Relaxed structures: TiS2

The crystal structure of TiS2 was changed from octahedral (1T) to trigonal prismatic (2H) or pyrite. The composition was held, and the atoms and the lattice relaxed within each structure's symmetry.

TiS2 (P-3m1), relaxed in vdW-DF2 (VASP):
{"group": "P-3m1", "cell": {"a": 3.516, "c": 5.94}, "sites": [["S", "2d", "1/3", "2/3", 0.2386], ["Ti", "1a", 0, 0, 0]]}

TiS2 (P63/mmc), relaxed in r2SCAN+D3(BJ) (VASP):
{"group": "P6_3/mmc", "cell": {"a": 3.331, "c": 12.013}, "sites": [["S", "4f", "1/3", "2/3", 0.6257], ["Ti", "2c", "1/3", "2/3", 0.25]]}

TiS2 (P63/mmc), relaxed in vdW-DF2 (VASP):
{"group": "P6_3/mmc", "cell": {"a": 3.437, "c": 12.529}, "sites": [["S", "4f", "1/3", "2/3", 0.629], ["Ti", "2c", "1/3", "2/3", 0.25]]}

TiS2 (Pa-3), unstable to distortion according to a learned potential, relaxed in r2SCAN+D3(BJ) (VASP):
{"group": "Pa-3", "cell": {"a": 5.969}, "sites": [["S", "8c", 0.1454, 0.6454, 0.8546], ["Ti", "4a", 0, 0, 0]]}

TiS2 (Pa-3), unstable to distortion according to a learned potential, relaxed in rev-vdW-DF2 (VASP):
{"group": "Pa-3", "cell": {"a": 5.978}, "sites": [["S", "8c", 0.1431, 0.6431, 0.8569], ["Ti", "4a", 0, 0, 0]]}

TiS2 (Pa-3), unstable to distortion according to a learned potential, relaxed in LDA (GPAW):
{"group": "Pa-3", "cell": {"a": 5.882}, "sites": [["S", "8c", 0.1405, 0.6405, 0.8595], ["Ti", "4a", 0, 0, 0]]}

TiS2 (Pa-3), unstable to distortion according to a learned potential, relaxed in vdW-DF2 (VASP):
{"group": "Pa-3", "cell": {"a": 6.149}, "sites": [["S", "8c", 0.1455, 0.6455, 0.8545], ["Ti", "4a", 0, 0, 0]]}
